Ta3Ge5 (Pmmm)

The starting structure is that of Ti3Al5 (Pmmm), with Ti replaced by Ta and Al replaced by Ge.

Structure relaxed by PBE in the program VASP. Relaxed separately: the machine-learned potential PET-OMat-S and revTPSS (VASP).

Computing times, on virtual CPUs of a shared server
Method | k-points | One run
PBE (VASP) | 10×10×4 | 2.8 min on 4 CPUs
revTPSS (VASP) | 10×10×4 | 2.8 min on 6 CPUs
PET-OMat-S | n/a | under 1 s on 1 CPU
One run is the wall time to compute the 8-atom cell from scratch, at fixed geometry with those k-points, plus any analysis of its bands, orbitals and charges, which differs between methods.

A machine-learned potential finds that this structure, once disturbed, distorts and gains at least 24 meV per atom. The density of states is a broadened average over interpolated bands, and can be 20% or more from the value at the Fermi level itself.

The crystal is orthorhombic (Pmmm). Its primitive cell in fractional coordinates:
a, b, c = 3.677, 3.652, 10.184 Å; α, β, γ = 90°, 90°, 90°
Ge 0 0 0
Ge 0 0 0.5
Ge 0.5 0.5 0.5
Ge 0.5 0 0.2119
Ge 0.5 0 0.7881
Ta 0 0.5 0.2841
Ta 0 0.5 0.7159
Ta 0.5 0.5 0

Property | PBE | PET-OMat-S | revTPSS
Formation energy (eV/atom) | −0.007 | −0.002 | n/a
Volume per atom (Å³) | 17.09 | 17.10 | 16.48
Bulk modulus (GPa) | n/a | 138 | n/a
Density of states at E_F (states/eV per atom) | 0.48 | n/a | 0.45

It has no band gap in PBE, and the states at the Fermi level are mainly Ta d.

At 0 K, PET-OMat-S finds it unstable, with imaginary vibration in a supercell of 32 atoms (down to 79i cm⁻¹).